Relaxed structures: Mn3FeNi12

Biaxial strain was applied to Mn3FeNi12 in the (001) plane. Positive strain is tensile. The atoms and the rest of the lattice relaxed, so that the only stress is the imposed one.

Mn3FeNi12 (P4/mmm), +1.5% biaxial strain in the (001) plane, spin-polarized, relaxed in LDA (VASP):
{"group": "P4/mmm", "cell": {"a": 3.506, "c": 13.591}, "sites": [["Fe", "1b", 0, 0, 0.5], ["Mn", "1a", 0, 0, 0], ["Mn", "2g", 0, 0, 0.2496], ["Ni", "1c", 0.5, 0.5, 0], ["Ni", "1d", 0.5, 0.5, 0.5], ["Ni", "2h", 0.5, 0.5, 0.2507], ["Ni", "4i", 0, 0.5, 0.1249], ["Ni", "4i", 0, 0.5, 0.3765]]}

Mn3FeNi12 (P4/mmm), +3% biaxial strain in the (001) plane, spin-polarized, relaxed in LDA (VASP):
{"group": "P4/mmm", "cell": {"a": 3.558, "c": 13.337}, "sites": [["Fe", "1b", 0, 0, 0.5], ["Mn", "1a", 0, 0, 0], ["Mn", "2g", 0, 0, 0.2496], ["Ni", "1c", 0.5, 0.5, 0], ["Ni", "1d", 0.5, 0.5, 0.5], ["Ni", "2h", 0.5, 0.5, 0.2507], ["Ni", "4i", 0, 0.5, 0.125], ["Ni", "4i", 0, 0.5, 0.3766]]}

Mn3FeNi12 (P4/mmm), +4.5% biaxial strain in the (001) plane, spin-polarized, relaxed in LDA (VASP):
{"group": "P4/mmm", "cell": {"a": 3.61, "c": 13.072}, "sites": [["Fe", "1b", 0, 0, 0.5], ["Mn", "1a", 0, 0, 0], ["Mn", "2g", 0, 0, 0.2496], ["Ni", "1c", 0.5, 0.5, 0], ["Ni", "1d", 0.5, 0.5, 0.5], ["Ni", "2h", 0.5, 0.5, 0.2508], ["Ni", "4i", 0, 0.5, 0.125], ["Ni", "4i", 0, 0.5, 0.3767]]}

Mn3FeNi12 (P4/mmm), +4.5% biaxial strain in the (001) plane, other dimensions held, spin-polarized, relaxed in LDA (VASP):
{"group": "P4/mmm", "cell": {"a": 3.61, "c": 13.84}, "sites": [["Fe", "1b", 0, 0, 0.5], ["Mn", "1a", 0, 0, 0], ["Mn", "2g", 0, 0, 0.2497], ["Ni", "1c", 0.5, 0.5, 0], ["Ni", "1d", 0.5, 0.5, 0.5], ["Ni", "2h", 0.5, 0.5, 0.2511], ["Ni", "4i", 0, 0.5, 0.1251], ["Ni", "4i", 0, 0.5, 0.3773]]}
